Computed properties of WIn2OF5 (I4mm)

This crystal was built from WTl2OF5 (I4mm) by replacing Tl by In.

VASP relaxed the cell in r2SCAN, with PBE PAW potentials (O, F, In_d, W_sv), a 520 eV cutoff, Gaussian smearing of 0.1 eV. A copy was also relaxed with PBEsol (VASP) and the machine-learned potential PET-OMat-S.

Computing times, on virtual CPUs of a shared Intel Xeon server
Method | k-points | One run
r2SCAN (VASP) | 7×7×7 | not given
r2SCAN (GPAW) | 7×7×7 | 4.3 min on 8 CPUs
PBEsol (VASP) | 7×7×7 | not given
PET-OMat-S | n/a | under 1 s on 1 CPU
One run is the wall time to compute the 9-atom cell from scratch, at fixed geometry with those k-points, plus any analysis of its bands, orbitals and charges, which differs between methods.

A machine-learned potential finds that this structure, once disturbed, distorts and gains at least 31 meV per atom. The density of states is a broadened average over interpolated bands, and can be 20% or more from the value at the Fermi level itself. A review of the runs doubts the density of states, as the average over energy may be far from the value at the Fermi level itself, and can even change the other way.

The crystal is tetragonal (I4mm). Its primitive cell in fractional coordinates:
a, b, c = 6.298, 6.298, 6.298 Å; α, β, γ = 123.48°, 123.48°, 84.07°
O 0.4249 0.4249 0
F 0.0199 0.0199 0
F 0.4353 0.4353 0.4613
F 0.4353 0.974 0
F 0.974 0.974 0.5387
F 0.974 0.4353 0
W 0.2391 0.2391 0
In 0.5106 0.0106 0.5
In 0.0106 0.5106 0.5

Formation energy (eV/atom): r2SCAN gives −2.180, PBEsol gives −2.001
Volume per atom (Å³): r2SCAN gives 18.49, PBEsol gives 18.11, PET-OMat-S gives 20.85
Density of states at E_F (states/eV per atom): r2SCAN gives 0.61, PBEsol gives 0.60

It has no band gap in r2SCAN, and the states at the Fermi level are mainly W d. The hybrid HSE06 in the program VASP has no result, as it failed a test of convergence.

At 0 K, PET-OMat-S finds it unstable, with imaginary vibration at the zone centre (down to 44i cm⁻¹).